Cubic Lu3FeSb from first principles

This crystal was built from La3FeSn (P4mm) by replacing Sn by Sb, then replacing La by Lu.

We optimised the atoms and lattice with plane-wave PBEsol in our DFT code, keeping the symmetry. For comparison we relaxed it with the hybrid HSE06 (our DFT code) and the machine-learned potential PET-OMat-S.

Computing times, on virtual CPUs of a shared AMD EPYC server
Method | k-points | One run
PBEsol (our DFT code) | 7×7×7 | 58 s on 1 CPU
r2SCAN (our DFT code) | 7×7×7 | 24 s on 1 CPU
OFR2 (VASP) | 7×7×7 | not given
HSE06 (our DFT code) | 6×6×6 | 66 s on 4 CPUs
HSEsol (our DFT code) | 6×6×6 | 72 s on 4 CPUs
PET-OMat-S | n/a | under 1 s on 1 CPU
PBEsol+DMFT (w2dynamics) | 8×8×8 | not given
One run is the wall time to compute the 5-atom cell from scratch, at fixed geometry with those k-points, plus any analysis of its bands, orbitals and charges, which differs between methods. DMFT's k-points and times are for primitive cells, which can have fewer atoms, and one run covers its bands and all the iterations of its loop.

A machine-learned potential finds that this structure, once disturbed, distorts and gains at least 149 meV per atom. The properties listed below are for a state with no moment on Fe. HSE06 tends to make a metal's bands too wide and its moments too large, so a GGA is often nearer to measurement. The density of states is a broadened average over interpolated bands, and can be 20% or more from the value at the Fermi level itself.

data_Lu3FeSb
_symmetry_space_group_name_H-M 'Pm-3m'
_symmetry_Int_Tables_number 221
_cell_length_a 4.923
_cell_length_b 4.923
_cell_length_c 4.923
_cell_angle_alpha 90
_cell_angle_beta 90
_cell_angle_gamma 90
loop_
_atom_site_label
_atom_site_fract_x
_atom_site_fract_y
_atom_site_fract_z
Fe1 0 0 0
Sb1 0.5 0.5 0.5
Lu1 0 0 0.5

Formation energy (eV/atom): PBEsol gives −0.180, HSE06 gives 0.071, PET-OMat-S gives −0.196
Volume per atom (Å³): PBEsol gives 23.87, HSE06 gives 25.01, PET-OMat-S gives 25.00
Bulk modulus (GPa): PBEsol gives 64, HSE06 gives 62, PET-OMat-S gives 55
Density of states at E_F (states/eV per atom): PBEsol gives 1.00, HSE06 gives 0.84
Shear modulus (GPa): PBEsol gives 28, HSE06 gives 21, PET-OMat-S gives 26

It has no band gap in PBEsol, and the states at the Fermi level are mainly Lu d and Fe d. It has none in HSE06 or HSEsol either. Local-orbital PBEsol in the program CP2K has no result, as its relaxation didn't settle in 14 steps. Dynamical mean-field theory (PBEsol+DMFT in w2dynamics; U = 6.6 eV and J = 0.82 eV on Fe d; a static U of 2 eV on Sb p; no 4f states) describes the paramagnet at 600 K. Such results depend on U and J, and some true Mott insulators stay metals. The paramagnet is a Fermi liquid. It has a mass enhancement of 1.1 and no large unscreened d moment.

At 0 K, PBEsol finds no imaginary vibration at the zone centre, though PET-OMat-S finds it unstable, with imaginary vibration in a supercell of 40 atoms (down to 42i cm⁻¹).